Relaxed structures: W3MoS7Se

The amount of Sb in W3MoS7Se was varied, by putting it in place of one S atom (site 3 of 7) in cells of 36 and 12 atoms. In each cell the atoms and the lattice relaxed.

W3MoS7Se (P3m1), relaxed in r2SCAN+D3(BJ) (VASP):
{"group": "P3m1", "cell": {"a": 3.184, "c": 24.936}, "sites": [["Mo", "1c", "2/3", "1/3", 0.3705], ["S", "1b", "1/3", "2/3", 0.3089], ["S", "1b", "1/3", "2/3", 0.8133], ["S", "1b", "1/3", "2/3", 0.9381], ["S", "1c", "2/3", "1/3", 0.0614], ["S", "1c", "2/3", "1/3", 0.1862], ["S", "1c", "2/3", "1/3", 0.5652], ["S", "1c", "2/3", "1/3", 0.6901], ["Se", "1b", "1/3", "2/3", 0.4391], ["W", "1b", "1/3", "2/3", 0.1238], ["W", "1b", "1/3", "2/3", 0.6276], ["W", "1c", "2/3", "1/3", 0.8757]]}

Sb substituting for S (site 3 of 7) in W3MoS7Se (P3m1), 4.76% Sb, spin-polarized, relaxed in r2SCAN+D3(BJ) (VASP):
{"group": "P31m", "cell": {"a": 5.536, "c": 25.115}, "sites": [["Mo", "1a", 0, 0, 0.3736], ["Mo", "2b", "1/3", "2/3", 0.3739], ["S", "1a", 0, 0, 0.059], ["S", "1a", 0, 0, 0.567], ["S", "1a", 0, 0, 0.6906], ["S", "2b", "1/3", "2/3", 0.0561], ["S", "2b", "1/3", "2/3", 0.1798], ["S", "2b", "1/3", "2/3", 0.567], ["S", "2b", "1/3", "2/3", 0.6906], ["S", "3c", 0, 0.666, 0.3128], ["S", "3c", 0, 0.6666, 0.8129], ["S", "3c", 0, 0.6669, 0.9364], ["Sb", "1a", 0, 0, 0.1986], ["Se", "3c", 0, 0.667, 0.4417], ["W", "1a", 0, 0, 0.8746], ["W", "2b", "1/3", "2/3", 0.8747], ["W", "3c", 0, 0.6622, 0.1183], ["W", "3c", 0, 0.6667, 0.6288]]}

Sb substituting for S (site 3 of 7) in W3MoS7Se (P3m1), 4.76% Sb, spin-polarized, relaxed in PBE+D3(BJ) (VASP):
{"group": "P31m", "cell": {"a": 5.502, "c": 24.574}, "sites": [["Mo", "1a", 0, 0, 0.3734], ["Mo", "2b", "1/3", "2/3", 0.3735], ["S", "1a", 0, 0, 0.0572], ["S", "1a", 0, 0, 0.5648], ["S", "1a", 0, 0, 0.6923], ["S", "2b", "1/3", "2/3", 0.0546], ["S", "2b", "1/3", "2/3", 0.1825], ["S", "2b", "1/3", "2/3", 0.5647], ["S", "2b", "1/3", "2/3", 0.6923], ["S", "3c", 0, 0.6664, 0.3107], ["S", "3c", 0, 0.6666, 0.8107], ["S", "3c", 0, 0.667, 0.9382], ["Sb", "1a", 0, 0, 0.2018], ["Se", "3c", 0, 0.6668, 0.4437], ["W", "1a", 0, 0, 0.8744], ["W", "2b", "1/3", "2/3", 0.8745], ["W", "3c", 0, 0.6625, 0.1188], ["W", "3c", 0, 0.6667, 0.6285]]}

Sb substituting for S (site 3 of 7) in W3MoS7Se (P3m1), 14.3% Sb, relaxed in r2SCAN+D3(BJ) (VASP):
12
Lattice="3.1817 0 0 -1.5909 2.7554 0 0 0 25.7987" pbc="T T T"
S 1.591 0.918 1.282
W 0 1.837 2.801
Sb 1.591 0.918 5.015
S 0 1.837 8.293
Mo 1.591 0.918 9.832
Se 0 1.837 11.544
S 1.591 0.918 14.688
W 0 1.837 16.245
S 1.591 0.918 17.802
S 0 1.837 20.873
W 1.591 0.918 22.429
S 0 1.837 23.987

Sb substituting for S (site 3 of 7) in W3MoS7Se (P3m1), 14.3% Sb, relaxed in PBE+D3(BJ) (VASP):
12
Lattice="3.1652 0 0 -1.5826 2.7411 0 0 0 25.1831" pbc="T T T"
S 1.583 0.914 1.224
W 0 1.827 2.758
Sb 1.583 0.914 4.99
S 0 1.827 8.023
Mo 1.583 0.914 9.572
Se 0 1.827 11.301
S 1.583 0.914 14.274
W 0 1.827 15.845
S 1.583 0.914 17.416
S 0 1.827 20.328
W 1.583 0.914 21.897
S 0 1.827 23.469
